Relaxed structures: WMoSe2Te2

One point defect at a time was put into WMoSe2Te2: Se vacancy; W vacancy; Te-on-W antisite. The perfect cell has 24 atoms. Its lattice was held, and the atoms relaxed.

A neutral Se vacancy in WMoSe2Te2 (P-6m2), 24-atom cell, relaxed in rev-vdW-DF2 (VASP):
{"group": "P3m1", "cell": {"a": 6.824, "c": 13.614}, "sites": [["Mo", "1a", 0, 0, 0.5004], ["Mo", "3d", 0.5001, 0.0002, 0.5009], ["Se", "1a", 0, 0, 0.123], ["Se", "3d", 0.0015, 0.5008, 0.879], ["Se", "3d", 0.5031, 0.0062, 0.1187], ["Te", "1b", "1/3", "2/3", 0.364], ["Te", "1b", "1/3", "2/3", 0.6374], ["Te", "3d", 0.3326, 0.1663, 0.6376], ["Te", "3d", 0.3336, 0.1668, 0.3638], ["W", "1b", "1/3", "2/3", 0.9993], ["W", "3d", 0.3201, 0.1601, 0.9991]]}

A neutral W vacancy in WMoSe2Te2 (P-6m2), 24-atom cell, spin-polarized, relaxed in rev-vdW-DF2 (VASP):
{"group": "P-6m2", "cell": {"a": 6.824, "c": 13.614}, "sites": [["Mo", "1f", "2/3", "1/3", 0.5], ["Mo", "3k", 0.1672, 0.3343, 0.5], ["Se", "2i", "2/3", "1/3", 0.1166], ["Se", "6n", 0.1697, 0.3394, 0.1215], ["Te", "2g", 0, 0, 0.3635], ["Te", "6n", 0.5002, 0.0003, 0.3625], ["W", "3j", 0.0164, 0.5082, 0]]}

A neutral Te-on-W antisite in WMoSe2Te2 (P-6m2), 24-atom cell, relaxed in rev-vdW-DF2 (VASP):
{"group": "Amm2", "cell": {"a": 13.614, "b": 6.824, "c": 11.819}, "sites": [["Mo", "2b", 0.5, 0, 0.3317], ["Mo", "2b", 0.5, 0, 0.8321], ["Mo", "4e", 0.5, 0.2498, 0.0823], ["Se", "4c", 0.1183, 0, 0.3322], ["Se", "4c", 0.1228, 0, 0.8259], ["Se", "8f", 0.1286, 0.2283, 0.588], ["Te", "2a", 0, 0, 0.0172], ["Te", "4c", 0.3631, 0, 0.9988], ["Te", "4c", 0.3635, 0, 0.4986], ["Te", "8f", 0.3629, 0.2499, 0.2489], ["W", "2a", 0, 0, 0.5025], ["W", "4d", 0, 0.245, 0.7466]]}
